Crystal record: SrBaHfSnO6 (P4/mmm)

This crystal was derived from SrCaHf2O6 (P4/mmm; itself made from SrTiO3 by substitution) by replacing Ca by Ba, then making a 2 + 2 superlattice of Hf and Sn (001) planes.

The geometry is from LDA (VASP, 520 eV cutoff) under symmetry constraints. Single-point runs followed with the hybrid HSE06@PBE (GPAW). Values from the machine-learned potential MACE-MPA-0 follow a separate relaxation.

Computing times, on virtual CPUs of a shared server
Method | k-points | One run
LDA (VASP) | 6×6×2 | not given
HSE06@PBE (GPAW) | 3×3×1 | 1.8 min on 6 CPUs
MACE-MPA-0 | n/a | under 1 s on 1 CPU
One run is the wall time to compute the 20-atom cell from scratch, at fixed geometry with those k-points, plus any analysis of its bands, orbitals and charges, which differs between methods.

The HSE06@PBE k-mesh misses a band edge, which was reached by a step of 0.22 eV along the LDA bands.

The crystal is tetragonal (P4/mmm). Its primitive cell in fractional coordinates:
a, b, c = 4.08, 4.08, 16.247 Å; α, β, γ = 90°, 90°, 90°
O 0 0.5 0.1284
O 0 0.5 0.6278
O 0.5 0 0.1284
O 0.5 0 0.6278
O 0.5 0.5 0.0011
O 0.5 0.5 0.4989
O 0 0.5 0.3716
O 0 0.5 0.8722
O 0.5 0 0.3716
O 0.5 0 0.8722
O 0.5 0.5 0.25
O 0.5 0.5 0.75
Ba 0 0 0.0021
Ba 0 0 0.4979
Sr 0 0 0.25
Sr 0 0 0.75
Sn 0.5 0.5 0.1267
Sn 0.5 0.5 0.3733
Hf 0.5 0.5 0.6259
Hf 0.5 0.5 0.8741

Property | LDA | HSE06@PBE | MACE-MPA-0
Band gap (eV) | 2.29 | 4.07 | n/a
Formation energy (eV/atom) | −3.214 | n/a | −2.932
Volume per atom (Å³) | 13.53 | n/a | 14.39
Bulk modulus (GPa) | n/a | n/a | 146

In LDA the gap is indirect; the valence edge is mainly O p; the conduction edge is mainly Sn s and O s.

At 0 K, MACE-MPA-0 finds it unstable, with imaginary vibration in a supercell of 80 atoms (down to 123i cm⁻¹).